Cubic Mo6InAs from first principles

Mo6InAs was derived from Mo6AlAs (Pm-3; itself made from Mo3Si by substitution) by replacing Al by In.

GPAW relaxed the cell in PBEsol, with GPAW's PBE PAW data sets, plane waves to 550 eV, Gaussian smearing of 0.1 eV. A copy was also relaxed with the machine-learned potential PET-OMAD-S.

Computing times, on virtual CPUs of a shared Intel Xeon (Granite Rapids) server
Method | k-points | One run
PBEsol (GPAW) | 8×8×8 | 2.9 min on 2 CPUs
r2SCAN (our DFT code) | 8×8×8 | not given
PET-OMAD-S | n/a | under 1 s on 1 CPU
One run is the wall time to compute the 8-atom cell from scratch, at fixed geometry with those k-points, plus any analysis of its bands, orbitals and charges, which differs between methods.

The density of states is a broadened average over interpolated bands, and can be 20% or more from the value at the Fermi level itself.

The crystal is cubic (Pm-3). Its primitive cell in POSCAR format:
Mo6InAs
1.0
0 -4.9829 0
4.9829 0 0
0 0 4.9829
In As Mo
1 1 6
Direct
0.5 0.5 0.5
0 0 0
0.5 0 0.2437
0.5 0 0.7563
0.2437 0.5 0
0.7563 0.5 0
0 0.7563 0.5
0 0.2437 0.5

At 0 K, PET-OMAD-S finds no imaginary vibration in a supercell of 64 atoms.

Method | Formation energy (eV/atom) | Volume per atom (Å³) | Bulk modulus (GPa) | Density of states at E_F (states/eV per atom)
PBEsol | 0.013 | 15.46 | n/a | 0.51
PET-OMAD-S | 0.026 | 15.46 | 234 | n/a

It has no band gap in PBEsol, and the states at the Fermi level are mainly Mo d.